Crystal record: Nb3Mo2VC2N4 (Cm)

This crystal was built from Nb3Mo2CrN6 (C2/m; itself made from MoN by substitution) by replacing 33.3% of the N by C in an ordered pattern, then replacing Cr by V.

Our DFT code relaxed the cell in r2SCAN, with our DFT code's soft PAW datasets, plane waves to 500 eV, Gaussian smearing of 0.1 eV. A copy was also relaxed with the hybrid HSE06 (our DFT code) and PBEsol (our DFT code).

Computing times, on virtual CPUs of a shared AMD EPYC server
Method | k-points | One run
r2SCAN (our DFT code) | 11×11×5 | 3.3 min on 1 CPU
r2SCAN (VASP) | 11×11×5 | not given
PBEsol (our DFT code) | 11×11×5 | 2.1 min on 1 CPU
mTASK (VASP) | 11×11×5 | not given
r2SCAN+rVV10 (our DFT code) | 11×11×5 | 1.9 min on 1 CPU
HSE06 (our DFT code) | 10×10×5 | 2 min on 8 CPUs
HSE12s (our DFT code) | 10×10×5 | 2.3 min on 8 CPUs
One run is the wall time to compute the 12-atom cell from scratch, at fixed geometry with those k-points, plus any analysis of its bands, orbitals and charges, which differs between methods.

The formation energy's elemental references include diamond-cubic C. HSE06 tends to make a metal's bands too wide and its moments too large, so a GGA is often nearer to measurement. The density of states is a broadened average over interpolated bands, and can be 20% or more from the value at the Fermi level itself.

Method | Formation energy (eV/atom) | Volume per atom (Å³) | Density of states within 0.4 eV of E_F (states/eV per atom)
r2SCAN | −0.688 | 10.41 | 0.39
HSE06 | −0.615 | 10.20 | 0.26
PBEsol | −0.727 | 10.20 | 0.38

It has no band gap in r2SCAN, and the states at the Fermi level are mainly Nb d, Mo d and V d. It has none in HSE06 or HSE12s either.

At 0 K, the machine-learned potential MACE-MPA-0 finds no imaginary vibration in a supercell of 24 atoms.

The crystal is monoclinic, Cm (No. 8), with a = 12.452 Å, b = 2.908 Å, c = 7.590 Å, β = 114.6°. Its sites are C 2a (0.1398, 0, 0.026), 2a (0.1902, 0, 0.640); N 2a (0.5240, 0, 0.313), 2a (0.8097, 0, 0.361), 2a (0.4772, 0, 0.683), 2a (0.8595, 0, 0.976); V 2a (0.0027, 0, 0.502); Nb 2a (0.4984, 0, 0.999), 2a (0.1650, 0, 0.336), 2a (0.8355, 0, 0.663); Mo 2a (0.6686, 0, 0.837), 2a (0.3294, 0, 0.163).